Computed properties of WIr2Al (P4/mmm)

WIr2Al was modelled from RuIr2Al (P4/mmm; itself made from IrAl by substitution) by replacing Ru by W.

How was it computed?
We optimised the atoms and lattice with plane-wave PBEsol in VASP, keeping the symmetry. For comparison we relaxed it with the machine-learned potential PET-OMat-S.

Computing times, on virtual CPUs of a shared server
Method | k-points | One run
PBEsol (VASP) | 14×14×6 | 49 s on 1 CPU
r2SCAN (VASP) | 14×14×6 | 2.5 min on 1 CPU
PET-OMat-S | n/a | under 1 s on 1 CPU
One run is the wall time to compute the 4-atom cell from scratch, at fixed geometry with those k-points, plus any analysis of its bands, orbitals and charges, which differs between methods.

The plasma energy is the unscreened one, from the bands' slopes on the Fermi surface, which was sampled on a fine grid of its own, and not on the k-mesh. It is not the plasmon's energy, which is shifted by transitions between bands. Among metals that have been measured, Drude fits to optical data mostly come within 10% of such values for simple and noble metals. They are up to about 40% lower for transition metals and their compounds, and lower still for strongly correlated ones. The mean over directions is a root mean square. Spin-orbit coupling can matter with Ir and W: in tests on metals with 5d elements, it lowered the plasma energy by 5% typically and 17% at most. The product ρλ of resistivity and mean free path follows from the Fermi surface alone, which was sampled on a fine grid of its own, and not on the k-mesh. It assumes one mean free path λ for all electrons, and gives neither ρ nor λ by itself. The smaller it is, the less resistivity a thin film's or wire's surfaces add. As a guide to real films it is rough: among metals that have been measured, fits to resistivity against thickness match it for some, and are larger for most, at times tenfold. The mean over directions is a harmonic one. Spin-orbit coupling can matter with Ir and W: in tests on W and Pt, it raised ρλ by 10 to 25%.

What does the calculation predict?
Formation energy (eV/atom): PBEsol gives −0.621, PET-OMat-S gives −0.613
Volume per atom (Å³): PBEsol gives 14.06, PET-OMat-S gives 14.45
Drude plasma energy (mean over directions), in eV: PBEsol gives 5.77
Resistivity times mean free path, ρλ (mean over directions), in 10⁻¹⁶ Ω m²: PBEsol gives 13.56

It has no band gap in PBEsol, and the states at the Fermi level are mainly W d and Ir d.

What is known of its stability?
At 0 K, PBEsol finds no imaginary vibration at the zone centre.

Where are the atoms?
The crystal is tetragonal, P4/mmm (No. 123), with a = 2.832 Å, c = 7.014 Å. Its sites are Al 1a (0, 0, 0); W 1b (0, 0, 1/2); Ir 2h (1/2, 1/2, 0.233).